Relaxed structures: Sc4SiS3

In Sc4SiS3, one S atom in 12 (site 1 of 2) was replaced by P, Se or Te. All runs used one cell of 32 atoms, in which the atoms and the lattice relaxed.

Sc4SiS3 (I4/mmm), relaxed in r2SCAN:
{"group": "I4/mmm", "cell": {"a": 5.276, "c": 10.59}, "sites": [["S", "2b", 0, 0, 0.5], ["S", "4d", 0, 0.5, 0.25], ["Sc", "4c", 0, 0.5, 0], ["Sc", "4e", 0, 0, 0.2463], ["Si", "2a", 0, 0, 0]]}

Sc4SiS3 (I4/mmm), relaxed in PBEsol:
{"group": "I4/mmm", "cell": {"a": 5.212, "c": 10.443}, "sites": [["S", "2b", 0, 0, 0.5], ["S", "4d", 0, 0.5, 0.25], ["Sc", "4c", 0, 0.5, 0], ["Sc", "4e", 0, 0, 0.249], ["Si", "2a", 0, 0, 0]]}

Sc4SiS3 (I4/mmm), relaxed in HSE06:
{"group": "I4/mmm", "cell": {"a": 5.258, "c": 10.554}, "sites": [["S", "2b", 0, 0, 0.5], ["S", "4d", 0, 0.5, 0.25], ["Sc", "4c", 0, 0.5, 0], ["Sc", "4e", 0, 0, 0.2464], ["Si", "2a", 0, 0, 0]]}

P substituting for S (site 1 of 2) in Sc4SiS3 (I4/mmm), 1 in 12, relaxed in r2SCAN:
{"group": "I4/mmm", "cell": {"a": 7.475, "c": 21.188}, "sites": [["P", "2a", 0, 0, 0], ["S", "2b", 0, 0, 0.5], ["S", "4d", 0, 0.5, 0.25], ["S", "16m", 0.2491, 0.2491, 0.3746], ["Sc", "4e", 0, 0, 0.1242], ["Sc", "4e", 0, 0, 0.373], ["Sc", "8f", 0.25, 0.25, 0.25], ["Sc", "8g", 0, 0.5, 0.1233], ["Sc", "8h", 0.2477, 0.2477, 0], ["Si", "4c", 0, 0.5, 0], ["Si", "4e", 0, 0, 0.2493]]}

P substituting for S (site 1 of 2) in Sc4SiS3 (I4/mmm), 1 in 12, relaxed in PBEsol:
{"group": "I4/mmm", "cell": {"a": 7.382, "c": 20.897}, "sites": [["P", "2a", 0, 0, 0], ["S", "2b", 0, 0, 0.5], ["S", "4d", 0, 0.5, 0.25], ["S", "16m", 0.2494, 0.2494, 0.3747], ["Sc", "4e", 0, 0, 0.1236], ["Sc", "4e", 0, 0, 0.3745], ["Sc", "8f", 0.25, 0.25, 0.25], ["Sc", "8g", 0, 0.5, 0.1247], ["Sc", "8h", 0.2485, 0.2485, 0], ["Si", "4c", 0, 0.5, 0], ["Si", "4e", 0, 0, 0.2494]]}

P substituting for S (site 1 of 2) in Sc4SiS3 (I4/mmm), 1 in 12, relaxed in HSE06:
{"group": "I4/mmm", "cell": {"a": 7.45, "c": 21.115}, "sites": [["P", "2a", 0, 0, 0], ["S", "2b", 0, 0, 0.5], ["S", "4d", 0, 0.5, 0.25], ["S", "16m", 0.2491, 0.2491, 0.3746], ["Sc", "4e", 0, 0, 0.1241], ["Sc", "4e", 0, 0, 0.373], ["Sc", "8f", 0.25, 0.25, 0.25], ["Sc", "8g", 0, 0.5, 0.1234], ["Sc", "8h", 0.2475, 0.2475, 0], ["Si", "4c", 0, 0.5, 0], ["Si", "4e", 0, 0, 0.2492]]}

Se substituting for S (site 1 of 2) in Sc4SiS3 (I4/mmm), 1 in 12, relaxed in r2SCAN:
{"group": "I4/mmm", "cell": {"a": 7.482, "c": 21.262}, "sites": [["S", "2b", 0, 0, 0.5], ["S", "4d", 0, 0.5, 0.25], ["S", "16m", 0.25, 0.25, 0.1252], ["Sc", "4e", 0, 0, 0.1298], ["Sc", "4e", 0, 0, 0.3733], ["Sc", "8f", 0.25, 0.25, 0.25], ["Sc", "8g", 0, 0.5, 0.1232], ["Sc", "8h", 0.2453, 0.2453, 0.5], ["Se", "2a", 0, 0, 0], ["Si", "4c", 0, 0.5, 0], ["Si", "4e", 0, 0, 0.2511]]}

Se substituting for S (site 1 of 2) in Sc4SiS3 (I4/mmm), 1 in 12, relaxed in PBEsol:
{"group": "I4/mmm", "cell": {"a": 7.391, "c": 20.961}, "sites": [["S", "2b", 0, 0, 0.5], ["S", "4d", 0, 0.5, 0.25], ["S", "16m", 0.2499, 0.2499, 0.1251], ["Sc", "4e", 0, 0, 0.1288], ["Sc", "4e", 0, 0, 0.3749], ["Sc", "8f", 0.25, 0.25, 0.25], ["Sc", "8g", 0, 0.5, 0.1246], ["Sc", "8h", 0.2451, 0.2451, 0.5], ["Se", "2a", 0, 0, 0], ["Si", "4c", 0, 0.5, 0], ["Si", "4e", 0, 0, 0.2513]]}

Se substituting for S (site 1 of 2) in Sc4SiS3 (I4/mmm), 1 in 12, relaxed in HSE06:
{"group": "I4/mmm", "cell": {"a": 7.457, "c": 21.186}, "sites": [["S", "2b", 0, 0, 0.5], ["S", "4d", 0, 0.5, 0.25], ["S", "16m", 0.2499, 0.2499, 0.1251], ["Sc", "4e", 0, 0, 0.1298], ["Sc", "4e", 0, 0, 0.3734], ["Sc", "8f", 0.25, 0.25, 0.25], ["Sc", "8g", 0, 0.5, 0.1232], ["Sc", "8h", 0.2452, 0.2452, 0.5], ["Se", "2a", 0, 0, 0], ["Si", "4c", 0, 0.5, 0], ["Si", "4e", 0, 0, 0.2511]]}

Te substituting for S (site 1 of 2) in Sc4SiS3 (I4/mmm), 1 in 12, relaxed in r2SCAN:
{"group": "I4/mmm", "cell": {"a": 7.524, "c": 21.389}, "sites": [["S", "2b", 0, 0, 0.5], ["S", "4d", 0, 0.5, 0.25], ["S", "16m", 0.2499, 0.2499, 0.3745], ["Sc", "4e", 0, 0, 0.134], ["Sc", "4e", 0, 0, 0.3738], ["Sc", "8f", 0.25, 0.25, 0.25], ["Sc", "8g", 0, 0.5, 0.1232], ["Sc", "8h", 0.238, 0.238, 0.5], ["Si", "4c", 0, 0.5, 0], ["Si", "4e", 0, 0, 0.2529], ["Te", "2a", 0, 0, 0]]}

Te substituting for S (site 1 of 2) in Sc4SiS3 (I4/mmm), 1 in 12, relaxed in PBEsol:
{"group": "I4/mmm", "cell": {"a": 7.432, "c": 21.083}, "sites": [["S", "2b", 0, 0, 0.5], ["S", "4d", 0, 0.5, 0.25], ["S", "16m", 0.2499, 0.2499, 0.1254], ["Sc", "4e", 0, 0, 0.1334], ["Sc", "4e", 0, 0, 0.3756], ["Sc", "8f", 0.25, 0.25, 0.25], ["Sc", "8g", 0, 0.5, 0.1247], ["Sc", "8h", 0.2377, 0.2377, 0.5], ["Si", "4c", 0, 0.5, 0], ["Si", "4e", 0, 0, 0.2534], ["Te", "2a", 0, 0, 0]]}

Te substituting for S (site 1 of 2) in Sc4SiS3 (I4/mmm), 1 in 12, relaxed in HSE06:
{"group": "I4/mmm", "cell": {"a": 7.498, "c": 21.31}, "sites": [["S", "2b", 0, 0, 0.5], ["S", "4d", 0, 0.5, 0.25], ["S", "16m", 0.25, 0.25, 0.1255], ["Sc", "4e", 0, 0, 0.1341], ["Sc", "4e", 0, 0, 0.374], ["Sc", "8f", 0.25, 0.25, 0.25], ["Sc", "8g", 0, 0.5, 0.1232], ["Sc", "8h", 0.2378, 0.2378, 0.5], ["Si", "4c", 0, 0.5, 0], ["Si", "4e", 0, 0, 0.253], ["Te", "2a", 0, 0, 0]]}
